Relaxed structures: Bi2Te2Se

In Bi2Te2Se, one Bi atom in 14 was replaced by Zr, Cd or Hf. All runs used one cell of 35 atoms, in which the atoms and the lattice relaxed.

Zr substituting for Bi in Bi2Te2Se (R-3m), 1 in 14, relaxed in r2SCAN+D3(BJ):
{"group": "R3", "cell": {"a": 11.425, "c": 30.652}, "sites": [["Bi", "3a", 0, 0, 0.678], ["Bi", "9b", 0.0507, 0.2404, 0.5583], ["Bi", "9b", 0.0525, 0.2377, 0.3451], ["Bi", "9b", 0.1401, 0.713, 0.8912], ["Bi", "9b", 0.1435, 0.717, 0.6802], ["Se", "3a", 0, 0, 0.2851], ["Se", "9b", 0.043, 0.2159, 0.9486], ["Se", "9b", 0.1427, 0.7153, 0.2856], ["Te", "3a", 0, 0, 0.0699], ["Te", "3a", 0, 0, 0.503], ["Te", "9b", 0.0455, 0.2368, 0.7354], ["Te", "9b", 0.0491, 0.2391, 0.169], ["Te", "9b", 0.1427, 0.7113, 0.0683], ["Te", "9b", 0.1566, 0.7107, 0.506], ["Zr", "3a", 0, 0, 0.9006]]}

Zr substituting for Bi in Bi2Te2Se (R-3m), 1 in 14, relaxed in rVV10:
{"group": "R3", "cell": {"a": 11.645, "c": 30.478}, "sites": [["Bi", "3a", 0, 0, 0.3208], ["Bi", "9b", 0.0463, 0.8068, 0.7771], ["Bi", "9b", 0.0503, 0.8095, 0.9849], ["Bi", "9b", 0.144, 0.4262, 0.1099], ["Bi", "9b", 0.1477, 0.4293, 0.3202], ["Se", "3a", 0, 0, 0.7151], ["Se", "9b", 0.0494, 0.8097, 0.3813], ["Se", "9b", 0.1604, 0.4507, 0.7182], ["Te", "3a", 0, 0, 0.5], ["Te", "3a", 0, 0, 0.9275], ["Te", "9b", 0.0434, 0.8253, 0.1629], ["Te", "9b", 0.0445, 0.8091, 0.5955], ["Te", "9b", 0.1421, 0.43, 0.9285], ["Te", "9b", 0.1431, 0.4272, 0.5007], ["Zr", "3a", 0, 0, 0.0992]]}

Cd substituting for Bi in Bi2Te2Se (R-3m), 1 in 14, relaxed in r2SCAN+D3(BJ):
{"group": "R3", "cell": {"a": 11.324, "c": 30.784}, "sites": [["Bi", "3a", 0, 0, 0.3208], ["Bi", "9b", 0.0469, 0.8065, 0.775], ["Bi", "9b", 0.0476, 0.8102, 0.988], ["Bi", "9b", 0.1421, 0.4304, 0.3212], ["Bi", "9b", 0.1429, 0.4254, 0.1085], ["Cd", "3a", 0, 0, 0.1062], ["Se", "3a", 0, 0, 0.7133], ["Se", "9b", 0.0462, 0.8077, 0.3805], ["Se", "9b", 0.1483, 0.4363, 0.7154], ["Te", "3a", 0, 0, 0.4984], ["Te", "3a", 0, 0, 0.9299], ["Te", "9b", 0.046, 0.809, 0.5972], ["Te", "9b", 0.0466, 0.8132, 0.1624], ["Te", "9b", 0.1418, 0.4288, 0.4984], ["Te", "9b", 0.1428, 0.4281, 0.9305]]}

Cd substituting for Bi in Bi2Te2Se (R-3m), 1 in 14, relaxed in rVV10:
{"group": "R3", "cell": {"a": 11.596, "c": 30.381}, "sites": [["Bi", "3a", 0, 0, 0.4623], ["Bi", "9b", 0.0472, 0.8072, 0.9192], ["Bi", "9b", 0.0477, 0.8106, 0.1296], ["Bi", "9b", 0.1424, 0.4291, 0.4622], ["Bi", "9b", 0.1436, 0.4258, 0.2527], ["Cd", "3a", 0, 0, 0.2504], ["Se", "3a", 0, 0, 0.8562], ["Se", "9b", 0.0479, 0.8093, 0.5236], ["Se", "9b", 0.1489, 0.437, 0.8585], ["Te", "3a", 0, 0, 0.0702], ["Te", "3a", 0, 0, 0.6443], ["Te", "9b", 0.0461, 0.8134, 0.3087], ["Te", "9b", 0.0463, 0.8082, 0.7367], ["Te", "9b", 0.142, 0.4284, 0.644], ["Te", "9b", 0.1433, 0.4284, 0.0703]]}

Hf substituting for Bi in Bi2Te2Se (R-3m), 1 in 14, relaxed in r2SCAN+D3(BJ):
{"group": "R3", "cell": {"a": 11.424, "c": 30.654}, "sites": [["Bi", "3a", 0, 0, 0.3221], ["Bi", "9b", 0.0465, 0.807, 0.7756], ["Bi", "9b", 0.0505, 0.8102, 0.9865], ["Bi", "9b", 0.1437, 0.4262, 0.1085], ["Bi", "9b", 0.1485, 0.4288, 0.3215], ["Hf", "3a", 0, 0, 0.0988], ["Se", "3a", 0, 0, 0.7149], ["Se", "9b", 0.0489, 0.8094, 0.3811], ["Se", "9b", 0.1619, 0.4527, 0.7184], ["Te", "3a", 0, 0, 0.497], ["Te", "3a", 0, 0, 0.9301], ["Te", "9b", 0.0434, 0.825, 0.1602], ["Te", "9b", 0.0445, 0.809, 0.5983], ["Te", "9b", 0.142, 0.4297, 0.9313], ["Te", "9b", 0.1433, 0.4273, 0.4978]]}

Hf substituting for Bi in Bi2Te2Se (R-3m), 1 in 14, relaxed in rVV10:
{"group": "R3", "cell": {"a": 11.644, "c": 30.485}, "sites": [["Bi", "3a", 0, 0, 0.3209], ["Bi", "9b", 0.0464, 0.807, 0.7771], ["Bi", "9b", 0.0504, 0.8097, 0.985], ["Bi", "9b", 0.1441, 0.4262, 0.1099], ["Bi", "9b", 0.148, 0.4292, 0.3201], ["Hf", "3a", 0, 0, 0.0989], ["Se", "3a", 0, 0, 0.7151], ["Se", "9b", 0.0496, 0.8098, 0.3812], ["Se", "9b", 0.1617, 0.4525, 0.7185], ["Te", "3a", 0, 0, 0.5], ["Te", "3a", 0, 0, 0.9275], ["Te", "9b", 0.043, 0.8266, 0.1625], ["Te", "9b", 0.0444, 0.8088, 0.5955], ["Te", "9b", 0.142, 0.4299, 0.9286], ["Te", "9b", 0.1431, 0.4269, 0.5007]]}
